Relaxed structures: PtMn

One point defect at a time was put into PtMn: Mn vacancy; Pt-on-Mn antisite. The perfect cell has 32 atoms. Its lattice was held, and the atoms relaxed.

A neutral Mn vacancy in PtMn (P4/mmm), 32-atom cell, spin-polarized, relaxed in PBE (Quantum ESPRESSO):
{"group": "I4/mmm", "cell": {"a": 7.921, "c": 14.889}, "sites": [["Mn", "2b", 0, 0, 0.5], ["Mn", "4c", 0, 0.5, 0], ["Mn", "4d", 0, 0.5, 0.25], ["Mn", "4e", 0, 0, 0.2498], ["Mn", "8f", 0.25, 0.25, 0.25], ["Mn", "8h", 0.2457, 0.2457, 0], ["Pt", "16n", 0, 0.2475, 0.1252], ["Pt", "16n", 0, 0.2502, 0.3756]]}

A neutral Pt-on-Mn antisite in PtMn (P4/mmm), 32-atom cell, spin-polarized, relaxed in PBE (Quantum ESPRESSO):
{"group": "I4/mmm", "cell": {"a": 7.921, "c": 14.889}, "sites": [["Mn", "2b", 0, 0, 0.5], ["Mn", "4c", 0, 0.5, 0], ["Mn", "4d", 0, 0.5, 0.25], ["Mn", "4e", 0, 0, 0.2514], ["Mn", "8f", 0.25, 0.25, 0.25], ["Mn", "8h", 0.2487, 0.2487, 0], ["Pt", "2a", 0, 0, 0], ["Pt", "16n", 0, 0.25, 0.3753], ["Pt", "16n", 0, 0.2516, 0.1277]]}
